RuCo4Ni3 (C2/m)

RuCo4Ni3 was modelled from IrCo4Ni3 (C2/m) by replacing Ir by Ru.

VASP relaxed the cell in r2SCAN, with PBE PAW potentials (Co, Ni, Ru_pv), a 500 eV cutoff, Gaussian smearing of 0.1 eV. A copy was also relaxed with PBEsol (VASP) and the machine-learned potential SevenNet-l3i5.

Computing times, on virtual CPUs of a shared Intel Xeon server
Method | k-points | One run
r2SCAN (VASP) | 14×8×14 | 24 min on 16 CPUs
PBEsol (VASP) | 14×8×14 | 5.3 min on 16 CPUs
SevenNet-l3i5 | n/a | under 1 s on 1 CPU
One run is the wall time to compute the 8-atom cell from scratch, at fixed geometry with those k-points, plus any analysis of its bands, orbitals and charges, which differs between methods.

r2SCAN tends to overstate a metal's moments. The density of states is a broadened average over interpolated bands, and can be 20% or more from the value at the Fermi level itself. The spins were started parallel, and another order may lie lower.

Property | Method and value
Formation energy (eV/atom) | r2SCAN gives 0.072, PBEsol gives 0.086, SevenNet-l3i5 gives 0.044
Spin moment per atom (μB) | r2SCAN gives 1.26, PBEsol gives 1.07
Volume per atom (Å³) | r2SCAN gives 11.14, PBEsol gives 10.84, SevenNet-l3i5 gives 11.12
Bulk modulus (GPa) | SevenNet-l3i5 gives 226
Density of states at E_F (states/eV per atom) | r2SCAN gives 1.07, PBEsol gives 1.33

It has no band gap in r2SCAN, and the states at the Fermi level are mainly Co d and Ni d.

At 0 K, SevenNet-l3i5 finds no imaginary vibration in a supercell of 64 atoms. In r2SCAN it is unstable against its elements.

The crystal is monoclinic, C2/m (No. 12), with a = 16.526 Å, b = 2.500 Å, c = 4.329 Å, β = 94.5°. Its sites are Co 4i (0.1282, 0, 0.376), 4i (0.3729, 0, 0.121); Ni 2a (0, 0, 0), 4i (0.2496, 0, 0.750); Ru 2d (0, 1/2, 1/2).